Relaxed structures: Pt2GaSb

Films of Pt2GaSb with (100) faces were cut to different thicknesses. Each has the bulk's composition, and bare surfaces. Indices refer to the conventional cell of the ordered crystal (Pmn21). The in-plane lattice was held at the bulk's, and all atoms relaxed.

The (100) surface of Pt2GaSb (Pmn21), 3.8 Å film, relaxed in PBEsol (VASP):
8
Lattice="6.0065 0 0 0 6.1575 0 0 0 14.9124" pbc="T T F"
Sb 3.003 3.079 5.934
Ga 0 0 6.147
Pt 1.485 1.539 7.456
Pt 4.522 1.539 7.456
Pt 1.485 4.618 7.456
Pt 4.522 4.618 7.456
Ga 0 3.079 8.765
Sb 3.003 0 8.979

The (100) surface of Pt2GaSb (Pmn21), 5.7 Å film, relaxed in PBEsol (VASP):
12
Lattice="6.0065 0 0 0 6.1575 0 0 0 16.8249" pbc="T T F"
Sb 2.662 2.583 6.313
Pt 4.676 4.3 6.641
Pt 1.469 4.904 6.68
Ga 5.649 0.448 6.75
Pt 1.422 1.334 8.412
Pt 4.439 1.943 8.412
Ga 0.319 3.587 8.412
Sb 3.286 5.611 8.412
Ga 5.649 0.448 10.074
Pt 1.469 4.904 10.145
Pt 4.676 4.3 10.184
Sb 2.662 2.583 10.512

The (100) surface of Pt2GaSb (Pmn21), 7.6 Å film, relaxed in PBEsol (VASP):
16
Lattice="6.0065 0 0 0 6.1575 0 0 0 18.7373" pbc="T T F"
Sb 2.626 2.588 6.181
Ga 5.658 0.368 6.71
Pt 4.655 4.27 6.706
Pt 1.495 4.854 6.803
Pt 4.469 1.928 8.213
Pt 1.387 1.318 8.281
Sb 3.315 5.641 8.465
Ga 0.291 3.663 8.586
Ga 5.716 0.584 10.152
Sb 2.691 2.563 10.272
Pt 4.619 4.397 10.456
Pt 1.537 5.006 10.525
Pt 4.511 1.775 11.934
Pt 1.352 1.191 12.031
Ga 0.348 3.446 12.028
Sb 3.38 5.667 12.556
